Relaxed structures: La4NP2Bi

One point defect at a time was put into La4NP2Bi: P vacancy; La vacancy (next to 2 N). The perfect cell has 32 atoms. Its lattice was held, and the atoms relaxed.

La4NP2Bi (Cmcm), relaxed in r2SCAN:
{"group": "Cmcm", "cell": {"a": 4.299, "b": 14.678, "c": 14.793}, "sites": [["Bi", "4c", 0, 0.1043, 0.75], ["La", "4a", 0, 0, 0], ["La", "4c", 0, 0.4225, 0.75], ["La", "8f", 0, 0.2562, 0.125], ["N", "4c", 0, 0.1633, 0.25], ["P", "8f", 0, 0.3696, 0.5511]]}

A neutral P vacancy in La4NP2Bi (Cmcm), 32-atom cell, relaxed in r2SCAN:
31
Lattice="-2.1493 7.339 0 8.5971 0 0 -4.2986 0 -14.7928" pbc="T T T"
P -0.002 5.29 -14.034
La -2.115 3.404 -12.868
La 2.118 3.419 -12.867
N -2.183 4.948 -11.182
N 2.185 4.952 -11.182
La -4.298 6.212 -11.161
La 0 6.213 -11.183
Bi 4.296 1.547 -10.883
Bi 0.004 1.566 -10.92
La -2.152 3.715 -9.195
La 2.152 3.716 -9.192
P 0 5.552 -8.167
P 4.299 5.563 -8.188
La 4.295 0.229 -7.653
La 0.003 0.215 -7.621
P -2.144 2.044 -6.629
P 2.143 2.046 -6.627
La 0.001 3.869 -5.489
La 4.297 3.859 -5.488
La 2.16 1.118 -3.759
La 6.438 1.122 -3.775
N -0.004 2.425 -3.669
N 4.301 2.381 -3.724
Bi -2.149 5.784 -3.46
Bi 2.147 5.781 -3.43
La 0.006 3.629 -1.791
La 4.294 3.625 -1.777
P 2.141 1.744 -0.716
P 6.455 1.766 -0.725
La 6.396 7.135 -0.257
La 2.202 7.139 -0.245

A neutral P vacancy in La4NP2Bi (Cmcm), 32-atom cell, relaxed in PBEsol (doubtful: it relaxed to a cell whose proportions differ from the given one's by over 8%):
31
Lattice="-2.0916 7.3197 0 8.3664 0 0 -4.1832 0 -14.6174" pbc="T T T"
P -0.001 5.272 -13.872
La -2.062 3.386 -12.749
La 2.068 3.405 -12.748
N -2.128 4.914 -11.066
N 2.132 4.92 -11.067
La -4.18 6.188 -11
La -0.001 6.174 -11.041
Bi 0.008 1.536 -10.846
Bi 4.18 1.508 -10.761
La -2.091 3.671 -9.083
La 2.09 3.673 -9.081
P -0.001 5.507 -8.077
P 4.184 5.522 -8.103
La 0.003 0.174 -7.47
La 4.178 0.196 -7.518
P -2.086 2.041 -6.556
P 2.083 2.045 -6.556
La 0.002 3.862 -5.465
La 4.18 3.854 -5.468
La 2.1 1.15 -3.712
La 6.265 1.153 -3.726
N 4.184 2.408 -3.686
N -0.004 2.454 -3.62
Bi -2.091 5.806 -3.452
Bi 2.088 5.807 -3.39
La 0.006 3.63 -1.746
La 4.179 3.63 -1.736
P 2.081 1.763 -0.716
P 6.284 1.777 -0.719
La 6.224 7.139 -0.196
La 2.142 7.151 -0.168

A neutral La vacancy (next to 2 N) in La4NP2Bi (Cmcm), 32-atom cell, relaxed in r2SCAN:
31
Lattice="-2.1493 7.339 0 8.5971 0 0 -4.2986 0 -14.7928" pbc="T T T"
La -0.044 0.072 -14.666
P -4.311 5.485 -14.17
P 0.052 5.514 -14.084
La -2.164 3.73 -12.993
La 2.283 3.668 -13.036
Bi -0.799 1.052 -11.095
Bi 4.65 1.396 -11.095
N 1.623 4.412 -11.095
N -1.669 4.699 -11.095
La 0.093 6.109 -11.095
La -2.164 3.73 -9.197
La 2.283 3.668 -9.154
P 0.052 5.514 -8.105
P 4.287 5.485 -8.019
La -0.044 0.072 -7.523
La 4.336 0.027 -7.347
P 2.131 1.947 -6.646
P -2.126 1.975 -6.618
La 0.006 3.783 -5.566
La 4.318 3.798 -5.532
La 2.156 1.182 -3.707
La 6.454 1.182 -3.69
N 0.006 2.418 -3.707
N 4.304 2.418 -3.689
Bi -2.143 5.852 -3.662
Bi 2.155 5.852 -3.734
La 0.019 3.798 -1.864
La 4.304 3.783 -1.83
P 6.429 1.947 -0.75
P 2.172 1.975 -0.778
La 0.038 0.027 -0.05

A neutral La vacancy (next to 2 N) in La4NP2Bi (Cmcm), 32-atom cell, relaxed in PBEsol (doubtful: it relaxed to a cell whose proportions differ from the given one's by over 8%):
31
Lattice="-2.0916 7.3197 0 8.3664 0 0 -4.1832 0 -14.6174" pbc="T T T"
La -0.03 0.068 -14.485
P -4.2 5.458 -13.995
P 0.053 5.489 -13.913
La 2.204 3.626 -12.882
La -2.097 3.699 -12.847
Bi -0.74 1.047 -10.963
Bi 4.502 1.41 -10.963
N 1.559 4.42 -10.963
N -1.654 4.7 -10.963
La 0.075 6.125 -10.963
La -2.097 3.699 -9.079
La 2.204 3.626 -9.044
P 0.053 5.489 -8.013
P 4.167 5.458 -7.931
La -0.03 0.068 -7.441
La 4.222 0.032 -7.28
P 2.075 1.942 -6.559
P -2.064 1.97 -6.543
La 0.01 3.785 -5.511
La 4.204 3.793 -5.482
La 2.101 1.176 -3.659
N 0.008 2.422 -3.663
Bi 2.101 5.846 -3.683
La 6.284 1.176 -3.65
N 4.191 2.422 -3.646
Bi -2.083 5.846 -3.626
La 0.021 3.793 -1.827
La 4.194 3.785 -1.798
P 6.258 1.942 -0.75
P 2.12 1.97 -0.765
La 0.039 0.032 -0.028
